Relaxed structures: MgCdZnSnS4

In MgCdZnSnS4, every Zn atom was replaced by Be or Pb. Each began in the structure of MgCdZnSnS4, and the atoms and the lattice relaxed within its symmetry.

MgCdBeSnS4 (I-4), unstable to distortion according to a learned potential, relaxed in PBEsol (VASP):
{"group": "I-4", "cell": {"a": 5.932, "c": 10.122}, "sites": [["Be", "2d", 0, 0.5, 0.75], ["Cd", "2b", 0, 0, 0.5], ["Mg", "2a", 0, 0, 0], ["S", "8g", 0.1964, 0.2914, 0.8729], ["Sn", "2c", 0, 0.5, 0.25]]}

MgCdBeSnS4 (I-4), unstable to distortion according to a learned potential, relaxed in r2SCAN (VASP):
{"group": "I-4", "cell": {"a": 5.958, "c": 10.253}, "sites": [["Be", "2d", 0, 0.5, 0.75], ["Cd", "2b", 0, 0, 0.5], ["Mg", "2a", 0, 0, 0], ["S", "8g", 0.1947, 0.2897, 0.8734], ["Sn", "2c", 0, 0.5, 0.25]]}

MgCdSnPbS4 (I-4), unstable to distortion according to a learned potential, relaxed in PBEsol (VASP):
{"group": "I-4", "cell": {"a": 5.993, "c": 12.656}, "sites": [["Cd", "2b", 0, 0, 0.5], ["Mg", "2a", 0, 0, 0], ["Pb", "2d", 0, 0.5, 0.75], ["S", "8g", 0.2398, 0.7513, 0.1063], ["Sn", "2c", 0, 0.5, 0.25]]}

MgCdSnPbS4 (I-4), unstable to distortion according to a learned potential, relaxed in r2SCAN (VASP):
{"group": "I-4", "cell": {"a": 6.015, "c": 12.808}, "sites": [["Cd", "2b", 0, 0, 0.5], ["Mg", "2a", 0, 0, 0], ["Pb", "2d", 0, 0.5, 0.75], ["S", "8g", 0.2382, 0.753, 0.1058], ["Sn", "2c", 0, 0.5, 0.25]]}
